Relaxed structures: Hf3Ti2N5

The amount of Sn in Hf3Ti2N5 was varied, by putting it in place of one Ti atom in cells of 30 and 20 atoms. In each cell the atoms and the lattice relaxed.

Sn substituting for Ti in Hf3Ti2N5 (R-3m), 16.7% Sn, relaxed in PBEsol (VASP):
30
Lattice="0 5.4196 0.0002 4.6947 2.7098 0.0001 0 1.806 -12.7238" pbc="T T T"
Sn 3.13 5.42 -11.561
Ti 1.566 2.71 -11.55
Ti 4.694 8.13 -11.549
N 3.13 3.619 -10.279
N 1.571 6.319 -10.282
N 4.688 6.319 -10.282
Hf 0.007 1.805 -8.951
Hf 1.558 4.515 -8.951
Hf 3.13 7.227 -8.948
N 1.565 2.709 -7.667
N 0 5.419 -7.667
N 3.13 5.419 -7.657
Hf 0.01 3.617 -6.358
Hf 3.13 3.603 -6.355
Hf 1.555 6.327 -6.358
N 1.569 4.517 -5.028
N 4.691 4.517 -5.028
N 3.13 7.224 -5.028
Hf 1.555 2.704 -3.702
Hf 0.01 5.414 -3.701
Hf 3.13 5.43 -3.702
N 0 3.613 -2.417
N 3.13 3.612 -2.436
N 1.565 6.323 -2.417
Ti 0.019 1.814 -1.266
Ti 1.545 4.524 -1.265
Ti 3.13 7.212 -1.27
N 1.568 2.711 -0.029
N 3.13 5.417 -0.032
N 4.692 8.131 -0.028

Sn substituting for Ti in Hf3Ti2N5 (R-3m), 25% Sn, relaxed in PBEsol (VASP):
20
Lattice="-1.5681 -2.7161 0 -1.5681 2.7161 0 -1.5681 0.9054 -27.1434" pbc="T T T"
N -1.662 0.867 -27.033
Ti -3.23 1.772 -25.884
N -3.23 -0.039 -24.668
Hf -1.662 0.867 -23.401
N -3.23 1.772 -22.09
Hf -3.23 -0.039 -20.759
N -1.662 0.867 -19.44
Hf -3.23 1.772 -18.151
N -3.23 -0.039 -16.912
Ti -1.662 0.867 -15.472
N -3.23 1.772 -14.727
Sn -1.662 0.867 -12.096
N -1.662 0.867 -9.893
Hf -1.662 -0.944 -8.845
N -3.23 -0.039 -7.47
Hf -1.662 0.867 -6.147
N -1.662 -0.944 -4.836
Hf -3.23 -0.039 -3.528
N -1.662 0.867 -2.259
Ti -1.662 -0.944 -1.038
